CaMg2PBi (P3m1)

This crystal was built from CaMg2SbBi (P3m1; itself made from CaMg2Bi2 by substitution) by replacing Sb by P.

The geometry is from PBEsol (Quantum ESPRESSO, 90 Ry cutoff) under symmetry constraints. Single-point runs followed with G0W0@PBE (VASP) and revPBE+SOC (VASP). Values from the machine-learned potential PET-OMAD-S follow a separate relaxation.

Computing times, on virtual CPUs of a shared server
Method | k-points | One run
PBEsol (Quantum ESPRESSO) | 7×7×4 | 3 min on 2 CPUs
revPBE+SOC (VASP) | 7×7×4 | not given
r2SCAN (VASP) | 7×7×4 | not given
HSE06 (VASP) | 4×4×2 | not given
G0W0@PBE (VASP) | 3×3×2 | not given
PET-OMAD-S | n/a | under 1 s on 1 CPU
One run is the wall time to compute the 5-atom cell from scratch, at fixed geometry with those k-points, plus any analysis of its bands, orbitals and charges, which differs between methods.

The G0W0@PBE gap is rough, as its k-mesh is coarse. The formation energy's elemental references include orthorhombic P.

The crystal is trigonal (P3m1). Its primitive cell in POSCAR format:
CaMg2PBi
1.0
4.4711 0 0
-2.2355 3.8721 0
0 0 7.2514
Mg Ca P Bi
2 1 1 1
Direct
0.6667 0.3333 0.3505
0.3333 0.6667 0.6106
0 0 0.0226
0.3333 0.6667 0.2512
0.6667 0.3333 0.7652

At 0 K, PET-OMAD-S finds no imaginary vibration in a supercell of 20 atoms.

Property | Method and value
Band gap (eV) | PBEsol gives 0.60, G0W0@PBE gives 1.27, revPBE+SOC gives 0.18
Formation energy (eV/atom) | PBEsol gives −0.712, PET-OMAD-S gives −0.715
Volume per atom (Å³) | PBEsol gives 25.11, PET-OMAD-S gives 25.10
Bulk modulus (GPa) | PET-OMAD-S gives 45
Harmonic-mean hole mass (m_e) | PBEsol gives 0.20

In PBEsol the gap is nearly direct.